Tetragonal Nb3Pt4 from first principles

Nb3Pt4 was built from Ta3Pt4 (I4/mmm) by replacing Ta by Nb.

r2SCAN: meta-GGA DFT (VASP), gave the structure
PBEsol: plane-wave DFT (VASP), relaxed for itself
PET-OMAD-S: machine-learned potential, relaxed for itself

Computing times, on virtual CPUs of a shared Intel Xeon server
Method | k-points | One run
r2SCAN (VASP) | 11×11×11 | 3.6 min on 4 CPUs
PBEsol (VASP) | 11×11×11 | 2.8 min on 2 CPUs
MGGAC (VASP) | 11×11×11 | 6.3 min on 2 CPUs
PET-OMAD-S | n/a | under 1 s on 1 CPU
One run is the wall time to compute the 7-atom cell from scratch, at fixed geometry with those k-points, plus any analysis of its bands, orbitals and charges, which differs between methods.

The density of states is a broadened average over interpolated bands, and can be 20% or more from the value at the Fermi level itself.

Property | r2SCAN | PBEsol | PET-OMAD-S
Formation energy (eV/atom) | −0.667 | −0.601 | −0.602
Volume per atom (Å³) | 16.60 | 16.24 | 16.26
Bulk modulus (GPa) | n/a | n/a | 225
Density of states at E_F (states/eV per atom) | 0.58 | 0.64 | n/a

It has no band gap in r2SCAN, and the states at the Fermi level are mainly Nb d and Pt d.

At 0 K, PET-OMAD-S finds a vibration that is very soft or unstable.

The crystal is tetragonal (I4/mmm). Its primitive cell in extended XYZ format, in Å:
7
Lattice="0 -3.3817 0 -3.3817 0 0 1.6908 -1.6908 -10.1581" pbc="T T T"
Nb 0 0 0
Nb -1.691 -1.691 -4.186
Nb 0 -3.382 -5.972
Pt -1.691 -1.691 -7.236
Pt 0 -3.382 -2.922
Pt -1.691 -1.691 -1.377
Pt 0 -3.382 -8.781